Relaxed structures: Cd2Zn3Se4Te

Biaxial strain was applied to Cd2Zn3Se4Te in the (001) plane. Positive strain is tensile. Indices refer to the conventional cell of the ordered crystal (Imm2). The atoms and the rest of the lattice relaxed, so that the only stress is the imposed one.

Cd2Zn3Se4Te (Imm2), relaxed in r2SCAN+D4 (VASP):
{"group": "Imm2", "cell": {"a": 4.163, "b": 4.185, "c": 29.797}, "sites": [["Cd", "2a", 0, 0, 0.1993], ["Cd", "2a", 0, 0, 0.5912], ["Se", "2b", 0, 0.5, 0.1454], ["Se", "2b", 0, 0.5, 0.3586], ["Se", "2b", 0, 0.5, 0.5373], ["Se", "2b", 0, 0.5, 0.948], ["Te", "2b", 0, 0.5, 0.7612], ["Zn", "2a", 0, 0, 0.4032], ["Zn", "2a", 0, 0, 0.8132], ["Zn", "2a", 0, 0, 0.9926]]}

Cd2Zn3Se4Te (Imm2), relaxed in revPBE (SIESTA):
{"group": "Imm2", "cell": {"a": 4.32, "b": 4.336, "c": 30.725}, "sites": [["Cd", "2b", 0, 0.5, 0.1986], ["Cd", "2b", 0, 0.5, 0.5921], ["Se", "2a", 0, 0, 0.1454], ["Se", "2a", 0, 0, 0.3579], ["Se", "2a", 0, 0, 0.539], ["Se", "2a", 0, 0, 0.9486], ["Te", "2a", 0, 0, 0.7595], ["Zn", "2b", 0, 0.5, 0.4032], ["Zn", "2b", 0, 0.5, 0.812], ["Zn", "2b", 0, 0.5, 0.9937]]}

Cd2Zn3Se4Te (Imm2), -3% biaxial strain in the (001) plane, relaxed in PBE (VASP):
{"group": "Imm2", "cell": {"a": 4.102, "b": 4.121, "c": 31.275}, "sites": [["Cd", "2a", 0, 0, 0.1993], ["Cd", "2a", 0, 0, 0.5919], ["Se", "2b", 0, 0.5, 0.1458], ["Se", "2b", 0, 0.5, 0.3578], ["Se", "2b", 0, 0.5, 0.5382], ["Se", "2b", 0, 0.5, 0.9482], ["Te", "2b", 0, 0.5, 0.7604], ["Zn", "2a", 0, 0, 0.4029], ["Zn", "2a", 0, 0, 0.8123], ["Zn", "2a", 0, 0, 0.9932]]}

Cd2Zn3Se4Te (Imm2), -3% biaxial strain in the (001) plane, relaxed in revPBE (SIESTA):
{"group": "Imm2", "cell": {"a": 4.19, "b": 4.207, "c": 31.802}, "sites": [["Cd", "2b", 0, 0.5, 0.1988], ["Cd", "2b", 0, 0.5, 0.5924], ["Se", "2a", 0, 0, 0.1457], ["Se", "2a", 0, 0, 0.3576], ["Se", "2a", 0, 0, 0.5392], ["Se", "2a", 0, 0, 0.9486], ["Te", "2a", 0, 0, 0.7592], ["Zn", "2b", 0, 0.5, 0.403], ["Zn", "2b", 0, 0.5, 0.8116], ["Zn", "2b", 0, 0.5, 0.9939]]}

Cd2Zn3Se4Te (Imm2), -1.5% biaxial strain in the (001) plane, relaxed in PBE (VASP):
{"group": "Imm2", "cell": {"a": 4.165, "b": 4.185, "c": 30.741}, "sites": [["Cd", "2a", 0, 0, 0.1992], ["Cd", "2a", 0, 0, 0.5918], ["Se", "2b", 0, 0.5, 0.1457], ["Se", "2b", 0, 0.5, 0.358], ["Se", "2b", 0, 0.5, 0.538], ["Se", "2b", 0, 0.5, 0.9482], ["Te", "2b", 0, 0.5, 0.7605], ["Zn", "2a", 0, 0, 0.403], ["Zn", "2a", 0, 0, 0.8124], ["Zn", "2a", 0, 0, 0.9932]]}

Cd2Zn3Se4Te (Imm2), -1.5% biaxial strain in the (001) plane, relaxed in revPBE (SIESTA):
{"group": "Imm2", "cell": {"a": 4.255, "b": 4.272, "c": 31.278}, "sites": [["Cd", "2b", 0, 0.5, 0.1987], ["Cd", "2b", 0, 0.5, 0.5922], ["Se", "2a", 0, 0, 0.1456], ["Se", "2a", 0, 0, 0.3577], ["Se", "2a", 0, 0, 0.5391], ["Se", "2a", 0, 0, 0.9486], ["Te", "2a", 0, 0, 0.7593], ["Zn", "2b", 0, 0.5, 0.4031], ["Zn", "2b", 0, 0.5, 0.8117], ["Zn", "2b", 0, 0.5, 0.9938]]}

Cd2Zn3Se4Te (Imm2), +1.5% biaxial strain in the (001) plane, relaxed in PBE (VASP):
{"group": "Imm2", "cell": {"a": 4.292, "b": 4.312, "c": 29.644}, "sites": [["Cd", "2a", 0, 0, 0.199], ["Cd", "2a", 0, 0, 0.5914], ["Se", "2b", 0, 0.5, 0.1454], ["Se", "2b", 0, 0.5, 0.3584], ["Se", "2b", 0, 0.5, 0.5378], ["Se", "2b", 0, 0.5, 0.9483], ["Te", "2b", 0, 0.5, 0.7607], ["Zn", "2a", 0, 0, 0.4033], ["Zn", "2a", 0, 0, 0.8127], ["Zn", "2a", 0, 0, 0.9931]]}

Cd2Zn3Se4Te (Imm2), +1.5% biaxial strain in the (001) plane, relaxed in revPBE (SIESTA):
{"group": "Imm2", "cell": {"a": 4.384, "b": 4.402, "c": 30.146}, "sites": [["Cd", "2a", 0, 0, 0.1985], ["Cd", "2a", 0, 0, 0.5919], ["Se", "2b", 0, 0.5, 0.1453], ["Se", "2b", 0, 0.5, 0.3582], ["Se", "2b", 0, 0.5, 0.5387], ["Se", "2b", 0, 0.5, 0.9486], ["Te", "2b", 0, 0.5, 0.7596], ["Zn", "2a", 0, 0, 0.4034], ["Zn", "2a", 0, 0, 0.8123], ["Zn", "2a", 0, 0, 0.9935]]}

Cd2Zn3Se4Te (Imm2), +3% biaxial strain in the (001) plane, relaxed in PBE (VASP):
{"group": "Imm2", "cell": {"a": 4.356, "b": 4.376, "c": 29.074}, "sites": [["Cd", "2a", 0, 0, 0.1989], ["Cd", "2a", 0, 0, 0.5912], ["Se", "2b", 0, 0.5, 0.1452], ["Se", "2b", 0, 0.5, 0.3587], ["Se", "2b", 0, 0.5, 0.5376], ["Se", "2b", 0, 0.5, 0.9483], ["Te", "2b", 0, 0.5, 0.7608], ["Zn", "2a", 0, 0, 0.4034], ["Zn", "2a", 0, 0, 0.813], ["Zn", "2a", 0, 0, 0.9929]]}

Cd2Zn3Se4Te (Imm2), +3% biaxial strain in the (001) plane, relaxed in r2SCAN+D4 (VASP):
{"group": "Imm2", "cell": {"a": 4.289, "b": 4.311, "c": 28.622}, "sites": [["Cd", "2b", 0, 0.5, 0.1989], ["Cd", "2b", 0, 0.5, 0.5907], ["Se", "2a", 0, 0, 0.145], ["Se", "2a", 0, 0, 0.3593], ["Se", "2a", 0, 0, 0.5368], ["Se", "2a", 0, 0, 0.9482], ["Te", "2a", 0, 0, 0.7614], ["Zn", "2b", 0, 0.5, 0.4037], ["Zn", "2b", 0, 0.5, 0.8137], ["Zn", "2b", 0, 0.5, 0.9924]]}

Cd2Zn3Se4Te (Imm2), +3% biaxial strain in the (001) plane, relaxed in revPBE (SIESTA):
{"group": "Imm2", "cell": {"a": 4.449, "b": 4.467, "c": 29.56}, "sites": [["Cd", "2a", 0, 0, 0.1984], ["Cd", "2a", 0, 0, 0.5917], ["Se", "2b", 0, 0.5, 0.1451], ["Se", "2b", 0, 0.5, 0.3585], ["Se", "2b", 0, 0.5, 0.5385], ["Se", "2b", 0, 0.5, 0.9486], ["Te", "2b", 0, 0.5, 0.7597], ["Zn", "2a", 0, 0, 0.4036], ["Zn", "2a", 0, 0, 0.8125], ["Zn", "2a", 0, 0, 0.9934]]}

Cd2Zn3Se4Te (Imm2), +3% biaxial strain in the (001) plane, other dimensions held, relaxed in PBE (VASP):
{"group": "Imm2", "cell": {"a": 4.356, "b": 4.376, "c": 30.198}, "sites": [["Cd", "2b", 0, 0.5, 0.199], ["Cd", "2b", 0, 0.5, 0.5916], ["Se", "2a", 0, 0, 0.1455], ["Se", "2a", 0, 0, 0.3582], ["Se", "2a", 0, 0, 0.5381], ["Se", "2a", 0, 0, 0.9483], ["Te", "2a", 0, 0, 0.7604], ["Zn", "2b", 0, 0.5, 0.4032], ["Zn", "2b", 0, 0.5, 0.8124], ["Zn", "2b", 0, 0.5, 0.9932]]}

Cd2Zn3Se4Te (Imm2), +3% biaxial strain in the (001) plane, other dimensions held, relaxed in revPBE (SIESTA):
{"group": "Imm2", "cell": {"a": 4.449, "b": 4.467, "c": 30.724}, "sites": [["Cd", "2b", 0, 0.5, 0.1984], ["Cd", "2b", 0, 0.5, 0.5922], ["Se", "2a", 0, 0, 0.1454], ["Se", "2a", 0, 0, 0.3579], ["Se", "2a", 0, 0, 0.5392], ["Se", "2a", 0, 0, 0.9487], ["Te", "2a", 0, 0, 0.7592], ["Zn", "2b", 0, 0.5, 0.4033], ["Zn", "2b", 0, 0.5, 0.8118], ["Zn", "2b", 0, 0.5, 0.9939]]}
